Relaxed structures from a DFT study of N on O's site in ZrO2 (P21/c)

They can include metastable forms and reference structures, such as a clean host or a free molecule. Learned potentials proposed many of the starting structures, and made any amorphous part.

A periodic cell (NO95Zr48, charge +3), relaxed in r2SCAN:
144
Lattice="-4.2916 10.4506 -5.2504 -4.2916 -10.4506 -5.2504 -6.8758 0 10.5295" pbc="T T T"
Zr -7.804 0.064 -8.99
O -9.21 1.285 -7.922
O -8.761 -1.334 -7.762
N -6.475 1.655 -7.234
O -6.951 -4.342 -7.063
Zr -10.418 -0.252 -6.746
O -6.249 2.94 -6.537
Zr -8.115 -2.828 -6.33
Zr -8.354 2.42 -6.321
O -6.431 -1.596 -6.058
O -4.549 -3.955 -5.367
O -4.527 6.495 -5.38
O -9.773 1.246 -5.319
O -4.498 1.228 -5.334
O -9.224 -1.275 -5.127
O -7.356 1.666 -4.572
O -7.346 -3.477 -4.453
O -7.397 6.969 -4.422
Zr -5.622 -7.604 -4.151
Zr -5.682 8.008 -4.164
Zr -10.792 -2.391 -4.123
Zr -5.625 -2.379 -4.143
Zr -5.619 2.725 -4.132
Zr -8.555 -5 -3.735
Zr -3.378 -5.02 -3.733
Zr -8.558 0.197 -3.7
Zr -3.365 0.202 -3.709
Zr -8.562 5.426 -3.709
Zr -3.426 5.435 -3.744
O -6.814 4.297 -3.558
O -6.816 -6.09 -3.458
O -11.975 -0.857 -3.404
O -6.825 -0.888 -3.41
O -10.124 -3.872 -2.727
O -4.95 -3.87 -2.733
O -10.127 1.344 -2.702
O -4.957 1.341 -2.73
O -4.983 6.57 -2.746
O -4.531 -6.572 -2.519
O -9.647 -1.332 -2.487
O -4.482 -1.339 -2.509
O -9.666 3.876 -2.492
O -4.484 3.866 -2.526
O -7.806 -4.333 -1.813
O -7.767 0.903 -1.834
O -2.617 0.865 -1.793
O -7.789 6.068 -1.821
O -2.693 -4.525 -1.71
O -12.997 0.872 -1.693
Zr -6.104 -5.411 -1.528
Zr -11.228 -0.191 -1.486
Zr -6.062 -0.234 -1.505
Zr -6.051 4.996 -1.54
Zr -8.989 -2.809 -1.078
Zr -3.839 -2.848 -1.103
Zr -8.966 2.395 -1.093
Zr -3.808 2.396 -1.09
Zr -8.992 7.591 -1.095
O -2.08 -1.796 -0.866
O -7.241 -6.967 -0.792
O -12.416 -1.712 -0.753
O -7.257 -1.727 -0.783
O -7.229 3.481 -0.833
O -2.048 3.467 -0.817
O -7.258 8.677 -0.805
O -12.438 3.371 -0.674
O -5.414 -3.972 -0.098
O -10.576 -3.92 -0.087
O -10.572 1.293 -0.065
O -5.367 1.262 -0.105
O -10.562 6.482 -0.081
O -5.397 6.483 -0.115
O -10.069 -6.466 0.116
O -4.928 -6.503 0.126
O -4.904 -1.289 0.115
O -10.082 -1.249 0.145
O -10.051 3.964 0.129
O -4.897 3.951 0.105
O -8.223 -3.493 0.842
O -8.204 1.739 0.815
O -3.016 1.716 0.821
O -8.226 6.974 0.831
O -8.26 -8.697 0.869
O -13.409 -3.438 0.878
Zr -11.663 -2.377 1.132
Zr -6.481 -2.409 1.124
Zr -6.471 2.831 1.103
Zr -6.545 -7.624 1.155
Zr -11.532 2.864 1.195
Zr -9.421 -4.979 1.536
Zr -9.353 0.216 1.537
Zr -4.254 0.211 1.525
Zr -9.365 5.45 1.533
O -7.651 -0.883 1.836
O -2.501 -0.872 1.806
O -7.651 4.362 1.811
O -12.719 4.485 1.752
O -7.735 -6.135 1.893
O -12.869 -0.755 1.893
O -13.442 1.886 1.87
O -10.988 -3.864 2.534
O -5.859 -3.914 2.548
O -10.87 1.349 2.545
O -5.819 1.342 2.517
O -10.984 6.553 2.556
O -10.541 -6.549 2.72
O -5.322 -1.365 2.747
O -10.445 3.881 2.748
O -5.333 3.885 2.741
O -10.509 -1.341 2.771
O -10.497 9.094 2.765
O -8.691 -4.406 3.515
O -8.622 0.855 3.488
O -3.512 0.868 3.46
O -8.646 6.105 3.465
Zr -12.106 -5.403 3.741
Zr -6.9 5.024 3.735
Zr -12.025 5.069 3.673
Zr -6.953 -5.471 3.779
Zr -11.957 -0.219 3.776
Zr -6.894 -0.227 3.751
Zr -9.897 -7.966 4.046
Zr -9.824 -2.842 4.193
Zr -9.8 2.382 4.178
Zr -4.696 2.403 4.162
Zr -9.816 7.616 4.177
O -8.11 3.502 4.443
O -8.09 -1.767 4.456
O -11.21 -9.166 5.206
O -6.262 1.275 5.152
O -11.094 3.946 5.341
O -10.893 -6.498 5.383
O -10.909 -1.283 5.394
O -5.767 -1.27 5.384
O -10.976 9.172 5.373
O -9.099 1.77 6.106
O -9.12 -3.435 6.152
Zr -7.368 2.847 6.342
Zr -7.344 -2.399 6.366
Zr -5.127 0.206 6.802
O -8.5 -0.845 7.077
O -8.565 4.378 7.061
O -6.711 1.357 7.768
Zr -7.779 -0.228 8.984

A periodic cell (NO95Zr48, atomic moments summing to 0.7 μB), relaxed in r2SCAN:
144
Lattice="-4.2916 10.4506 -5.2504 -4.2916 -10.4506 -5.2504 -6.8758 0 10.5295" pbc="T T T"
Zr -7.665 0.215 -8.986
O -8.76 -1.332 -7.755
O -6.925 -4.349 -7.056
N -6.906 0.871 -7.017
Zr -10.346 -0.213 -6.768
Zr -8.109 -2.827 -6.347
Zr -8.161 2.434 -6.331
O -6.376 -1.724 -6.067
O -6.38 3.463 -6.083
O -4.528 -9.182 -5.366
O -4.531 -3.957 -5.363
O -4.509 1.258 -5.35
O -4.536 6.487 -5.365
O -9.701 1.272 -5.347
O -9.2 -1.264 -5.127
O -7.354 -3.477 -4.428
O -7.398 1.787 -4.379
O -7.361 6.976 -4.424
Zr -5.629 -7.619 -4.142
Zr -10.776 -2.388 -4.137
Zr -5.622 -2.389 -4.141
Zr -5.633 2.823 -4.148
Zr -5.625 8.058 -4.148
Zr -8.543 -5.003 -3.722
Zr -3.389 -5.006 -3.724
Zr -8.542 0.225 -3.712
Zr -3.382 0.22 -3.72
Zr -3.39 5.443 -3.728
Zr -8.54 5.454 -3.711
O -6.813 -6.091 -3.437
O -11.957 -0.862 -3.429
O -6.804 -0.861 -3.437
O -6.797 4.374 -3.449
O -4.989 -9.1 -2.731
O -10.117 -3.878 -2.729
O -4.965 -3.874 -2.733
O -10.121 1.347 -2.717
O -4.966 1.346 -2.732
O -4.96 6.579 -2.734
O -4.494 -6.552 -2.503
O -9.634 -1.342 -2.499
O -4.481 -1.34 -2.504
O -9.632 3.883 -2.49
O -4.482 3.881 -2.508
O -2.64 -4.361 -1.798
O -7.795 -4.349 -1.799
O -12.947 0.868 -1.772
O -7.798 0.858 -1.779
O -2.634 0.871 -1.802
O -7.789 6.097 -1.791
Zr -6.069 -5.429 -1.513
Zr -11.209 -0.219 -1.503
Zr -6.056 -0.217 -1.511
Zr -6.053 5.009 -1.519
Zr -8.974 -2.826 -1.088
Zr -3.819 -2.828 -1.095
Zr -8.97 2.394 -1.085
Zr -3.819 2.395 -1.097
Zr -8.97 7.623 -1.084
O -7.24 -6.966 -0.804
O -12.385 -1.755 -0.81
O -7.236 -1.745 -0.808
O -2.087 -1.741 -0.818
O -7.235 3.483 -0.812
O -2.086 3.482 -0.815
O -7.237 8.71 -0.808
O -10.541 -3.961 -0.101
O -5.395 -3.946 -0.105
O -10.545 1.269 -0.091
O -5.395 1.27 -0.105
O -10.543 6.493 -0.093
O -5.39 6.498 -0.109
O -10.061 -6.493 0.135
O -4.936 -6.468 0.14
O -10.06 -1.265 0.124
O -4.911 -1.264 0.125
O -10.06 3.957 0.138
O -4.911 3.96 0.121
O -8.225 -8.703 0.842
O -13.369 -3.496 0.836
O -8.219 -3.482 0.836
O -8.217 1.747 0.837
O -3.072 1.746 0.826
O -8.218 6.972 0.838
O -13.369 1.749 0.869
Zr -6.494 -7.616 1.127
Zr -11.632 -2.404 1.116
Zr -6.485 -2.393 1.116
Zr -11.629 2.833 1.132
Zr -6.483 2.833 1.114
Zr -9.401 -5.007 1.543
Zr -9.394 0.218 1.538
Zr -4.25 0.22 1.535
Zr -9.398 5.445 1.545
O -7.671 -6.096 1.832
O -12.797 -0.89 1.815
O -7.658 -0.862 1.817
O -2.514 -0.869 1.813
O -12.818 4.359 1.831
O -7.665 4.356 1.82
O -10.975 -3.892 2.536
O -5.825 -3.879 2.53
O -10.976 1.336 2.541
O -5.825 1.347 2.526
O -10.976 6.567 2.536
O -10.447 -1.371 2.745
O -10.493 -6.572 2.767
O -5.34 -1.344 2.755
O -10.493 3.876 2.764
O -5.339 3.883 2.752
O -10.491 9.104 2.762
O -8.645 -4.366 3.467
O -8.652 0.864 3.467
O -3.504 0.868 3.459
O -8.649 6.089 3.463
Zr -6.914 -0.218 3.746
Zr -6.914 5.005 3.743
Zr -12.071 -5.444 3.757
Zr -6.911 -5.447 3.752
Zr -12.004 -0.255 3.758
Zr -12.071 5.002 3.754
Zr -9.834 -8.052 4.177
Zr -9.818 -2.848 4.175
Zr -9.829 2.393 4.181
Zr -4.681 2.396 4.165
Zr -9.833 7.613 4.173
O -8.095 -6.973 4.46
O -8.089 -1.75 4.452
O -8.096 3.482 4.455
O -6.254 1.268 5.156
O -10.925 -6.494 5.397
O -10.904 -1.287 5.401
O -5.769 -1.266 5.386
O -10.932 3.955 5.391
O -10.93 9.166 5.383
O -9.074 -3.489 6.099
O -9.071 1.743 6.101
Zr -7.342 -2.394 6.377
Zr -7.343 2.833 6.377
Zr -5.111 0.22 6.797
O -8.525 -0.87 7.083
O -8.531 4.353 7.086
O -6.683 1.345 7.788
Zr -7.774 -0.221 9.004

A periodic cell (NO95Zr48, charge +2, atomic moments summing to 0.7 μB), relaxed in r2SCAN:
144
Lattice="-4.2916 10.4506 -5.2504 -4.2916 -10.4506 -5.2504 -6.8758 0 10.5295" pbc="T T T"
Zr -7.821 0.036 -9.001
O -9.21 1.308 -7.942
O -8.768 -1.335 -7.753
N -6.571 1.337 -7.408
O -6.925 -4.329 -7.059
Zr -10.394 -0.221 -6.734
Zr -8.111 -2.829 -6.326
Zr -8.206 2.462 -6.327
O -6.422 -1.611 -6.062
O -6.424 3.526 -6.056
O -4.533 -3.954 -5.369
O -4.503 1.255 -5.376
O -4.539 6.485 -5.358
O -9.715 1.281 -5.336
O -9.212 -1.262 -5.124
O -7.284 1.601 -4.604
O -7.337 -3.483 -4.454
O -7.382 6.941 -4.434
Zr -5.631 2.82 -4.171
Zr -5.687 8.006 -4.153
Zr -5.611 -7.607 -4.134
Zr -10.781 -2.381 -4.121
Zr -5.621 -2.372 -4.146
Zr -8.543 -4.996 -3.725
Zr -3.374 -4.998 -3.724
Zr -8.538 0.216 -3.718
Zr -3.38 0.22 -3.725
Zr -8.565 5.432 -3.692
Zr -3.4 5.438 -3.73
O -6.81 -6.101 -3.444
O -6.83 -0.905 -3.401
O -11.969 -0.849 -3.405
O -6.847 4.294 -3.421
O -10.113 -3.871 -2.728
O -4.968 -3.865 -2.74
O -10.114 1.345 -2.712
O -4.946 1.349 -2.745
O -4.971 6.574 -2.73
O -4.505 -6.544 -2.511
O -9.638 -1.328 -2.49
O -4.481 -1.329 -2.511
O -9.662 3.877 -2.475
O -4.479 3.887 -2.513
O -7.747 0.931 -1.852
O -7.792 -4.332 -1.81
O -2.642 -4.347 -1.811
O -2.61 0.888 -1.81
O -7.783 6.098 -1.803
O -12.98 0.883 -1.697
Zr -6.084 -5.42 -1.517
Zr -11.219 -0.2 -1.49
Zr -6.05 -0.213 -1.516
Zr -6.054 4.997 -1.514
Zr -8.973 -2.807 -1.086
Zr -3.841 -2.829 -1.111
Zr -8.96 2.394 -1.087
Zr -3.809 2.405 -1.102
Zr -8.982 7.604 -1.087
O -7.249 -6.951 -0.786
O -12.409 -1.728 -0.782
O -7.25 -1.71 -0.782
O -2.107 -1.743 -0.822
O -7.243 3.501 -0.788
O -2.049 3.475 -0.808
O -7.253 8.704 -0.793
O -12.44 3.389 -0.659
O -5.407 -3.959 -0.102
O -10.553 -3.931 -0.096
O -10.561 1.29 -0.074
O -5.364 1.277 -0.108
O -10.551 6.483 -0.087
O -5.392 6.498 -0.102
O -10.058 -6.473 0.125
O -4.927 -6.492 0.14
O -10.074 -1.252 0.134
O -4.906 -1.269 0.124
O -10.052 3.964 0.15
O -4.896 3.958 0.12
O -13.387 -3.469 0.849
O -8.211 -3.487 0.836
O -8.194 1.727 0.813
O -3.013 1.716 0.813
O -8.218 6.981 0.84
O -8.237 -8.704 0.86
Zr -6.515 -7.623 1.138
Zr -11.65 -2.391 1.112
Zr -6.473 -2.399 1.122
Zr -6.472 2.838 1.114
Zr -11.52 2.874 1.205
Zr -9.401 -4.981 1.53
Zr -9.35 0.213 1.533
Zr -4.244 0.22 1.529
Zr -9.375 5.466 1.551
O -7.647 -0.884 1.837
O -2.501 -0.871 1.823
O -12.865 -0.828 1.839
O -13.42 1.799 1.82
O -12.775 4.394 1.831
O -7.659 4.357 1.828
O -7.716 -6.136 1.89
O -10.974 -3.871 2.53
O -5.853 -3.906 2.546
O -5.811 1.345 2.52
O -10.868 1.353 2.534
O -10.965 6.576 2.54
O -10.515 -6.55 2.729
O -5.329 3.889 2.748
O -5.32 -1.357 2.754
O -10.497 -1.343 2.754
O -10.468 3.891 2.773
O -10.496 9.113 2.771
O -8.673 -4.397 3.494
O -8.615 0.86 3.475
O -3.499 0.88 3.461
O -8.635 6.105 3.467
Zr -11.962 -0.235 3.743
Zr -6.896 5.022 3.738
Zr -6.947 -5.472 3.782
Zr -12.089 -5.415 3.752
Zr -6.893 -0.222 3.753
Zr -12.079 5.022 3.759
Zr -9.894 -7.975 4.06
Zr -9.815 -2.838 4.182
Zr -9.792 2.388 4.18
Zr -4.688 2.405 4.167
Zr -9.83 7.603 4.164
O -8.086 3.496 4.447
O -8.085 -1.757 4.45
O -11.217 -9.191 5.195
O -6.249 1.274 5.155
O -10.89 -6.508 5.389
O -10.903 -1.281 5.395
O -5.766 -1.268 5.392
O -10.945 3.942 5.389
O -10.981 9.134 5.371
O -9.081 -3.475 6.097
O -9.074 1.746 6.093
Zr -7.358 2.846 6.346
Zr -7.339 -2.397 6.376
Zr -5.12 0.213 6.805
O -8.522 -0.868 7.089
O -8.54 4.369 7.082
O -6.702 1.363 7.767
Zr -7.788 -0.229 8.984

A periodic cell (NO95Zr48, charge +5), relaxed in r2SCAN:
144
Lattice="-4.2916 10.4506 -5.2504 -4.2916 -10.4506 -5.2504 -6.8758 0 10.5295" pbc="T T T"
Zr -7.821 -0.03 -9.015
O -9.094 1.252 -7.851
O -8.769 -1.385 -7.789
N -6.298 1.804 -7.456
O -6.958 -4.347 -7.069
Zr -10.424 -0.27 -6.767
O -6.254 2.887 -6.772
Zr -8.122 -2.842 -6.329
Zr -8.517 2.454 -6.192
O -6.324 -6.985 -6.051
O -6.428 -1.603 -6.067
O -4.546 -3.962 -5.359
O -4.502 6.5 -5.386
O -9.838 1.241 -5.286
O -4.546 1.224 -5.344
O -4.311 3.929 -5.224
O -9.217 -1.264 -5.145
O -7.33 1.665 -4.707
O -7.347 -3.479 -4.453
O -7.404 6.948 -4.425
Zr -5.699 7.977 -4.177
Zr -5.613 -7.6 -4.145
Zr -10.784 -2.374 -4.123
Zr -5.628 -2.396 -4.133
Zr -5.598 2.726 -4.068
Zr -8.56 -5.001 -3.734
Zr -3.369 -5.025 -3.733
Zr -8.555 0.179 -3.698
Zr -3.364 0.202 -3.706
Zr -8.574 5.433 -3.679
Zr -3.42 5.443 -3.744
O -6.805 -6.082 -3.458
O -6.852 4.248 -3.538
O -6.819 -0.882 -3.421
O -11.972 -0.84 -3.403
O -4.994 6.543 -2.754
O -10.124 -3.857 -2.723
O -4.945 -3.877 -2.726
O -10.115 1.346 -2.697
O -4.942 1.34 -2.71
O -4.523 -6.595 -2.486
O -9.633 -1.309 -2.5
O -4.485 -1.342 -2.511
O -9.688 3.887 -2.479
O -4.479 3.864 -2.53
O -7.722 0.951 -1.894
O -7.814 -4.326 -1.812
O -2.62 0.862 -1.79
O -7.792 6.077 -1.817
O -2.688 -4.558 -1.704
O -12.991 0.889 -1.688
Zr -6.13 -5.393 -1.531
Zr -11.23 -0.169 -1.493
Zr -6.048 -0.234 -1.506
Zr -6.049 5.003 -1.53
Zr -3.847 -2.854 -1.101
Zr -8.993 -2.793 -1.08
Zr -8.937 2.402 -1.118
Zr -3.793 2.4 -1.069
Zr -8.996 7.617 -1.097
O -2.086 -1.818 -0.882
O -7.225 -6.988 -0.791
O -7.263 -1.707 -0.789
O -7.221 3.49 -0.822
O -7.252 8.68 -0.811
O -12.417 -1.686 -0.745
O -12.412 3.391 -0.701
O -5.423 -3.978 -0.09
O -10.585 -3.901 -0.084
O -10.56 1.322 -0.067
O -5.354 1.261 -0.093
O -10.553 6.505 -0.077
O -5.398 6.487 -0.111
O -10.077 -6.456 0.112
O -4.901 -1.296 0.111
O -10.081 -1.229 0.134
O -10.006 4.003 0.118
O -4.89 3.952 0.107
O -4.981 -6.509 0.168
O -8.234 -3.477 0.836
O -8.207 1.743 0.804
O -2.993 1.711 0.832
O -8.218 7.006 0.83
O -8.307 -8.675 0.888
O -13.408 -3.411 0.889
Zr -11.65 -2.382 1.123
Zr -6.49 -2.4 1.116
Zr -6.466 2.833 1.107
Zr -11.423 2.943 1.104
Zr -6.616 -7.619 1.207
Zr -9.439 -4.966 1.529
Zr -9.357 0.222 1.53
Zr -4.256 0.211 1.525
Zr -9.321 5.488 1.542
O -12.68 4.503 1.715
O -7.664 -0.862 1.823
O -2.49 -0.872 1.792
O -13.477 1.959 1.832
O -7.635 4.373 1.814
O -7.747 -6.099 1.89
O -12.859 -0.707 1.898
O -10.995 -3.861 2.539
O -5.822 1.346 2.523
O -5.863 -3.896 2.552
O -10.967 1.382 2.56
O -10.96 6.588 2.551
O -10.545 -6.545 2.721
O -5.338 -1.349 2.74
O -10.421 3.902 2.743
O -5.325 3.889 2.744
O -10.504 -1.346 2.771
O -10.497 9.11 2.76
O -8.695 -4.395 3.51
O -8.677 0.86 3.473
O -3.502 0.87 3.457
O -8.634 6.119 3.471
Zr -11.983 5.147 3.633
Zr -12.107 -5.4 3.743
Zr -6.909 -0.211 3.745
Zr -6.892 5.029 3.74
Zr -6.948 -5.421 3.767
Zr -11.922 -0.285 3.808
Zr -9.896 -7.962 4.046
Zr -9.815 -2.853 4.201
Zr -9.806 2.401 4.19
Zr -4.7 2.405 4.157
Zr -9.794 7.638 4.173
O -8.122 3.512 4.447
O -8.095 -1.754 4.452
O -6.287 1.286 5.148
O -11.184 -9.173 5.24
O -10.875 -6.507 5.398
O -10.904 -1.295 5.395
O -5.771 -1.254 5.373
O -10.996 9.147 5.351
O -9.133 1.794 6.111
O -9.119 -3.432 6.162
Zr -7.371 2.85 6.345
Zr -7.345 -2.382 6.354
Zr -5.145 0.202 6.806
O -8.497 -0.827 7.071
O -8.574 4.381 7.06
O -6.72 1.364 7.782
Zr -7.791 -0.226 8.981

A periodic cell (NO95Zr48, charge +4, atomic moments summing to 0.8 μB), relaxed in r2SCAN:
144
Lattice="-4.2916 10.4506 -5.2504 -4.2916 -10.4506 -5.2504 -6.8758 0 10.5295" pbc="T T T"
Zr -7.812 0.024 -8.998
O -9.161 1.28 -7.885
O -8.762 -1.349 -7.773
N -6.46 1.795 -7.318
O -6.952 -4.341 -7.064
Zr -10.423 -0.253 -6.754
O -6.237 2.971 -6.638
Zr -8.115 -2.831 -6.331
Zr -8.437 2.448 -6.245
O -6.425 -1.592 -6.066
O -4.544 -3.953 -5.364
O -4.514 6.504 -5.383
O -4.525 1.233 -5.347
O -9.802 1.253 -5.3
O -4.252 3.947 -5.201
O -9.215 -1.261 -5.137
O -7.341 1.672 -4.634
O -7.344 -3.469 -4.454
O -7.395 6.967 -4.425
Zr -5.687 8.002 -4.169
Zr -5.616 -7.596 -4.144
Zr -10.784 -2.375 -4.124
Zr -5.624 -2.382 -4.138
Zr -5.604 2.736 -4.105
Zr -8.556 -4.992 -3.735
Zr -3.369 -5.015 -3.735
Zr -8.551 0.199 -3.698
Zr -3.361 0.21 -3.708
Zr -8.562 5.441 -3.694
Zr -3.421 5.443 -3.744
O -6.829 4.281 -3.551
O -6.807 -6.078 -3.458
O -6.819 -0.879 -3.417
O -11.973 -0.843 -3.404
O -4.984 6.566 -2.75
O -10.121 -3.857 -2.725
O -4.947 -3.867 -2.73
O -4.947 1.349 -2.724
O -10.118 1.354 -2.699
O -4.521 -6.575 -2.501
O -9.637 -1.312 -2.493
O -4.479 -1.335 -2.512
O -9.672 3.889 -2.489
O -4.481 3.872 -2.526
O -7.74 0.934 -1.863
O -7.81 -4.322 -1.812
O -2.615 0.872 -1.792
O -7.787 6.08 -1.821
O -2.686 -4.526 -1.712
O -12.992 0.886 -1.692
Zr -6.116 -5.392 -1.53
Zr -11.226 -0.174 -1.49
Zr -6.051 -0.228 -1.506
Zr -6.047 5.006 -1.536
Zr -8.989 -2.792 -1.079
Zr -3.84 -2.844 -1.104
Zr -8.949 2.405 -1.105
Zr -3.798 2.405 -1.08
Zr -8.993 7.609 -1.095
O -2.081 -1.795 -0.869
O -7.233 -6.971 -0.79
O -7.258 -1.71 -0.786
O -7.222 3.494 -0.829
O -2.037 3.471 -0.808
O -7.254 8.683 -0.808
O -12.415 -1.693 -0.749
O -12.421 3.384 -0.686
O -5.413 -3.97 -0.094
O -10.581 -3.903 -0.085
O -10.563 1.315 -0.068
O -5.357 1.27 -0.102
O -10.556 6.498 -0.08
O -5.395 6.492 -0.115
O -10.072 -6.453 0.114
O -4.947 -6.503 0.142
O -4.901 -1.286 0.114
O -10.082 -1.231 0.143
O -10.023 3.988 0.122
O -4.891 3.959 0.106
O -8.227 -3.478 0.839
O -8.201 1.747 0.809
O -3.002 1.719 0.827
O -8.217 6.995 0.83
O -8.281 -8.68 0.879
O -13.411 -3.416 0.887
Zr -11.658 -2.372 1.127
Zr -6.485 -2.395 1.121
Zr -6.467 2.84 1.105
Zr -6.583 -7.613 1.181
Zr -11.47 2.912 1.157
Zr -9.43 -4.964 1.533
Zr -9.354 0.232 1.536
Zr -4.254 0.217 1.525
Zr -9.342 5.476 1.535
O -12.69 4.514 1.722
O -7.656 -0.869 1.834
O -2.495 -0.866 1.803
O -7.641 4.375 1.812
O -7.741 -6.111 1.892
O -12.859 -0.712 1.897
O -13.436 1.944 1.88
O -10.991 -3.855 2.535
O -5.858 -3.899 2.549
O -10.905 1.368 2.547
O -5.818 1.352 2.518
O -10.967 6.578 2.551
O -10.541 -6.539 2.719
O -5.325 -1.351 2.745
O -10.425 3.903 2.745
O -5.326 3.895 2.742
O -10.504 -1.34 2.772
O -10.495 9.11 2.765
O -8.689 -4.396 3.513
O -8.638 0.865 3.483
O -3.508 0.875 3.46
O -8.637 6.121 3.468
Zr -12.104 -5.396 3.743
Zr -6.897 -0.214 3.748
Zr -6.895 5.033 3.737
Zr -12.004 5.113 3.651
Zr -6.947 -5.444 3.775
Zr -11.927 -0.251 3.792
Zr -9.892 -7.954 4.044
Zr -9.814 -2.845 4.196
Zr -9.801 2.396 4.177
Zr -4.699 2.411 4.16
Zr -9.805 7.633 4.174
O -8.114 3.513 4.444
O -8.09 -1.754 4.455
O -11.188 -9.162 5.227
O -6.271 1.285 5.152
O -10.881 -6.498 5.392
O -10.904 -1.28 5.391
O -5.767 -1.258 5.381
O -10.983 9.169 5.366
O -9.116 1.786 6.105
O -9.119 -3.422 6.155
Zr -7.368 2.855 6.342
Zr -7.343 -2.383 6.362
Zr -5.134 0.21 6.806
O -8.498 -0.831 7.077
O -8.568 4.385 7.06
O -6.715 1.368 7.775
Zr -7.781 -0.218 8.984

A periodic cell (NO47Zr24, charge +1), relaxed in r2SCAN:
72
Lattice="6.0144 -5.2253 -5.2696 6.0144 5.2253 -5.2696 3.4302 0 10.5104" pbc="T T T"
O 8.544 0.854 -7.082
Zr 10.272 -0.215 -6.808
Zr 7.348 -2.84 -6.363
Zr 7.386 2.379 -6.341
O 9.069 -1.757 -6.084
O 10.918 1.255 -5.376
O 6.262 -1.275 -5.154
O 11.355 -1.281 -5.164
O 6.271 3.931 -5.157
O 8.075 -3.485 -4.365
O 8.113 1.741 -4.446
Zr 9.799 -2.367 -4.161
Zr 9.884 2.81 -4.175
Zr 12.103 0.186 -3.76
Zr 6.912 0.223 -3.741
O 8.645 -0.843 -3.444
O 5.378 -3.883 -2.76
O 5.329 1.313 -2.747
O 10.519 1.332 -2.749
O 5.755 3.818 -2.577
O 5.84 -1.358 -2.528
O 10.977 -1.33 -2.534
O 12.835 0.845 -1.827
O 2.52 0.858 -1.812
O 7.709 0.99 -1.827
N 7.462 -4.852 -1.576
Zr 4.263 -0.255 -1.544
Zr 9.397 -0.204 -1.539
Zr 14.579 -0.217 -1.543
Zr 6.387 2.41 -1.152
Zr 6.497 -2.888 -1.079
O 8.26 -1.835 -0.899
O 7.758 4.289 -0.931
O 3.1 -1.767 -0.82
O 4.933 1.259 -0.132
O 10.042 1.288 -0.122
O 5.446 -1.286 0.084
O 10.553 -1.256 0.086
O 7.3 1.849 0.695
O 12.39 1.743 0.79
O 7.229 -3.447 0.863
Zr 8.992 -2.407 1.081
Zr 9.04 2.792 1.202
Zr 0.923 0.132 1.522
Zr 6.126 0.246 1.465
Zr 11.23 0.205 1.503
O 7.852 -0.807 1.726
O 2.707 -0.885 1.792
O 12.925 -0.884 1.781
O 7.81 4.313 1.836
O 9.647 -3.895 2.483
O 9.657 1.35 2.528
O 4.504 1.364 2.487
O 10.111 -1.361 2.734
O 5.055 -1.344 2.705
O 10.159 3.874 2.742
O 6.839 0.911 3.371
Zr 3.555 -0.15 3.667
Zr 8.549 -0.23 3.721
Zr 5.652 -2.862 4.136
Zr 5.651 2.428 4.137
O 7.355 -1.73 4.415
O 7.373 3.486 4.438
O 9.201 -3.961 5.12
O 9.21 1.25 5.136
O 4.095 1.28 5.128
O 4.393 -1.308 5.313
O 6.387 1.718 6.05
Zr 8.1 2.809 6.332
Zr 8.143 -2.41 6.352
Zr 5.209 0.211 6.786
O 6.919 -0.899 7.055

A periodic cell (NO47Zr24, charge +3), relaxed in r2SCAN:
72
Lattice="6.0144 -5.2253 -5.2696 6.0144 5.2253 -5.2696 3.4302 0 10.5104" pbc="T T T"
O 8.623 0.972 -7.15
Zr 10.253 -0.221 -6.785
Zr 7.34 -2.822 -6.387
Zr 7.377 2.391 -6.368
O 9.027 -1.701 -6.039
O 10.952 1.304 -5.331
O 6.244 -1.276 -5.16
O 11.332 -1.303 -5.165
O 6.245 3.945 -5.187
O 8.124 1.729 -4.477
O 8.084 -3.542 -4.392
Zr 9.762 -2.391 -4.152
Zr 9.816 2.846 -4.139
Zr 6.905 0.247 -3.76
Zr 11.993 0.113 -3.724
O 8.596 -0.881 -3.413
O 5.509 -3.892 -2.754
O 5.326 1.347 -2.753
O 10.483 1.312 -2.743
O 5.79 -1.323 -2.54
O 10.939 -1.324 -2.524
O 5.814 3.897 -2.548
O 12.95 1.058 -2.098
O 2.542 0.926 -1.864
O 7.705 1.021 -1.867
Zr 14.553 -0.205 -1.604
Zr 4.214 -0.218 -1.544
Zr 9.344 -0.2 -1.53
Zr 6.368 -2.757 -1.135
Zr 6.367 2.403 -1.147
N 7.604 -4.734 -0.902
O 8.178 -1.826 -0.851
O 3.022 -1.649 -0.711
O 7.827 4.319 -0.727
O 4.925 1.262 -0.14
O 10.072 1.284 -0.133
O 5.419 -1.302 0.082
O 10.519 -1.271 0.096
O 7.558 -4.025 0.399
O 7.325 1.769 0.643
O 12.491 1.616 0.669
Zr 9.059 -2.406 1.048
Zr 9.015 2.799 1.19
Zr 0.857 0.124 1.415
Zr 6.139 0.249 1.452
Zr 11.245 0.216 1.493
O 7.77 -0.983 1.765
O 12.905 -0.937 1.873
O 7.682 4.163 1.929
O 2.594 -0.852 1.979
O 9.665 -3.888 2.439
O 4.524 1.338 2.478
O 9.677 1.344 2.493
O 5.04 -1.365 2.69
O 10.117 -1.341 2.721
O 10.115 3.898 2.73
O 6.902 0.963 3.299
Zr 3.63 -0.173 3.717
Zr 8.552 -0.239 3.71
Zr 5.659 -2.874 4.116
Zr 5.704 2.423 4.114
O 7.301 -1.649 4.478
O 7.291 3.634 4.524
O 9.211 -3.959 5.082
O 4.18 1.289 5.105
O 9.227 1.272 5.104
O 4.436 -1.32 5.324
O 6.465 1.664 5.989
Zr 8.122 -2.393 6.316
Zr 8.091 2.835 6.342
Zr 5.233 0.219 6.765
O 6.861 -0.98 7.117
